Relaxed structures: IrBi2

Films of IrBi2 with (010) faces were cut to different thicknesses. Each has the bulk's composition, and bare surfaces. The in-plane lattice was held at the bulk's, and all atoms relaxed.

IrBi2 (P21/c), relaxed in PBEsol (VASP):
{"group": "P2_1/c", "cell": {"a": 6.901, "b": 6.807, "c": 6.997, "beta": 116.28}, "sites": [["Bi", "4e", 0.1454, 0.14, 0.8808], ["Bi", "4e", 0.3459, 0.6396, 0.1786], ["Ir", "4e", 0.2743, 0.0018, 0.2937]]}

The (010) surface of IrBi2 (P21/c), 3.4 Å film, relaxed in PBEsol (VASP):
6
Lattice="6.9974 0.0007 0 -3.0556 6.188 0 0 0 14.9073" pbc="T T F"
Bi -2.358 5.76 6.026
Bi 0.256 4.154 7.028
Ir 2.812 4.434 7.415
Ir 1.13 1.755 7.493
Bi 3.686 2.034 7.88
Bi 6.3 0.429 8.881

The (010) surface of IrBi2 (P21/c), 6.8 Å film, relaxed in PBEsol (VASP):
12
Lattice="6.9974 0.0007 0 -3.0556 6.188 0 0 0 18.3111" pbc="T T F"
Bi 3.629 2.089 6.469
Bi -1.927 5.461 6.511
Ir 2.816 4.35 7.609
Ir 1.298 1.726 7.655
Bi 0.248 4.094 8.246
Bi 5.761 0.845 8.261
Bi 2.262 0.844 10.05
Bi 3.747 4.095 10.065
Ir 4.797 1.726 10.656
Ir -0.683 4.35 10.702
Bi 0.13 2.089 11.842
Bi 1.572 5.462 11.8

The (010) surface of IrBi2 (P21/c), 10.2 Å film, relaxed in PBEsol (VASP):
18
Lattice="6.9974 0.0007 0 -3.0556 6.188 0 0 0 21.715" pbc="T T F"
Bi 3.566 2.141 6.351
Bi -2.056 5.551 6.48
Ir 1.265 1.803 7.648
Ir 2.724 4.356 7.59
Bi 5.667 0.897 8.291
Bi 0.125 4.138 8.291
Bi 2.266 0.884 9.917
Bi 3.759 4.03 9.957
Ir 4.732 1.676 10.859
Ir -0.79 4.513 10.856
Bi 0.182 2.158 11.758
Bi 1.676 5.305 11.798
Bi 3.816 2.05 13.424
Bi -1.725 5.292 13.424
Ir 1.217 1.833 14.125
Ir 2.677 4.386 14.067
Bi 5.998 0.638 15.235
Bi 0.376 4.048 15.364

The (010) surface of IrBi2 (P21/c), 13.6 Å film, relaxed in PBEsol (VASP):
24
Lattice="6.9974 0.0007 0 -3.0556 6.188 0 0 0 25.1188" pbc="T T F"
Bi 3.619 2.102 6.361
Bi -1.992 5.51 6.5
Ir 1.303 1.776 7.633
Ir 2.773 4.326 7.577
Bi 5.706 0.869 8.293
Bi 0.19 4.116 8.305
Bi 2.273 0.875 9.934
Bi 3.8 4.018 9.95
Ir 4.763 1.652 10.851
Ir -0.732 4.477 10.881
Bi 0.212 2.13 11.808
Bi 1.736 5.281 11.822
Bi 3.711 2.13 13.31
Bi -1.763 5.28 13.297
Ir 2.767 4.478 14.238
Ir 1.264 1.652 14.268
Bi 5.771 0.875 15.185
Bi 0.301 4.017 15.169
Bi 2.207 0.868 16.826
Bi 3.688 4.116 16.813
Ir 4.801 1.777 17.486
Ir -0.726 4.326 17.542
Bi 1.507 5.51 18.619
Bi 0.121 2.102 18.758
